Mg4Cr2O7 (Cmce)

The starting structure is that of Ca4Mn2O7 (Cmce), with Mn replaced by Cr, and Ca replaced by Mg.

Method
VASP relaxed the atoms and the lattice in PBE+U, with PBE PAW potentials (O, Mg, Cr_pv), a 520 eV cutoff, Gaussian smearing of 0.05 eV, U = 3.7 eV on Cr d and 5×5×3 k-points along the computed cell's own vectors. r2SCAN was run once at that geometry, with no U, from the same starting spins. Its potential for Cr has the 3p shell in the core. The spins are collinear and spin–orbit coupling is left out, so no moment has an orbital part. An atom's moment is the part within a sphere round it, so the atoms' moments needn't add up to the cell's. In a test, such moments on V to Ni lay typically 0.2 to 0.4 μB from measured ordered moments. In a test, a search of spin orders like the one below ended with antiparallel spins for three in four known antiferromagnets, and with parallel ones for seven in eight ferromagnets.

Computing times, on virtual CPUs of a shared Intel Xeon server
Method | k-points | Work | Runs | Total CPU time
PBE+U (VASP) | 5×5×3 | 1 cell of 26 atoms, relaxed | 6 | 2.2 h
r2SCAN (VASP) | 5×5×3 | 1 cell of 26 atoms, fixed geometry | 1 | 61 min
A total includes any relaxation, mostly from another method's geometry, and further runs for band edges, spin states, other properties or references, whose cells and meshes can differ.

A machine-learned potential finds that the relaxed structure, once disturbed, distorts and gains about 94 meV per atom or more. The atoms moved far, or the cell changed much in shape, as it relaxed. So its bonds may not be those of the starting structure. The PBE+U formation energy is against the pure elements, each relaxed by the same method but with no U on Cr. It includes the fitted corrections of Wang et al. (2021) that the Materials Project uses: −0.687 eV for each O and −1.999 eV for each Cr. In a test on known compounds, such values lay typically 0.05 eV per atom from measured enthalpies, and over 0.18 in one case of ten. It doesn't show whether the crystal is stable against other compounds.

Structure
The crystal is orthorhombic (Cmce). Its 26-atom cell in extended XYZ format, in Å:
26
Lattice="5.9114 -2.8587 0 5.9114 2.8587 0 0 0 8.0824" pbc="T T T"
O 5.911 0 0
O 0 0 4.041
O 5.911 -2.125 6.869
O 5.911 0.733 5.255
O 5.911 -0.733 2.828
O 5.911 2.125 1.213
O 3.901 1.513 3.026
O 7.922 -1.346 1.015
O 7.922 1.346 7.067
O 3.901 -1.513 5.056
O 7.922 -1.513 5.056
O 3.901 1.346 7.067
O 7.922 1.513 3.026
O 3.901 -1.346 1.015
Mg 7.816 -1.865 3.014
Mg 4.007 0.994 1.027
Mg 4.007 -0.994 7.056
Mg 7.816 1.865 5.068
Mg 4.007 -1.865 3.014
Mg 7.816 0.994 1.027
Mg 7.816 -0.994 7.056
Mg 4.007 1.865 5.068
Cr 5.911 -1.62 0.917
Cr 5.911 -1.239 4.958
Cr 5.911 1.239 3.125
Cr 5.911 1.62 7.166

Spin moments in μB, in the same order of atoms:
PBE+U: 0.00 0.00 0.00 0.00 0.00 0.00 −0.01 −0.01 0.01 0.01 0.01 0.01 −0.01 −0.01 0.00 0.00 0.00 0.00 0.00 0.00 0.00 0.00 2.89 −2.89 2.89 −2.89
r2SCAN: 0.00 0.00 0.00 0.00 0.00 0.00 0.00 0.00 0.00 0.00 0.00 0.00 0.00 0.00 0.00 0.00 0.00 0.00 0.00 0.00 0.00 0.00 2.81 −2.81 2.81 −2.81

Results
Property | Method and value
Net spin moment of the 26-atom cell | PBE+U gives 0.00 μB, r2SCAN gives 0.00 μB
Formation energy | PBE+U gives −2.552 eV/atom
Volume | PBE+U gives 10.51 Å³ per atom

In PBE+U the state given has antiparallel spins that cancel, and a gap at the computed k-points. Its spins started with sizes of 4 μB on Cr. The crystal was first relaxed from a start with parallel spins, and two other patterns of signs were then tried at that geometry. The lower lay 35 meV per atom of Cr below the first state, so it was relaxed in its turn and is the one given. The first had parallel spins, with a net moment of 12.00 μB for this cell. An order that wasn't tried may lie lower. The relaxation kept the symmetry of the atoms and their starting spins. Any distortions of under 0.02 Å were then averaged out.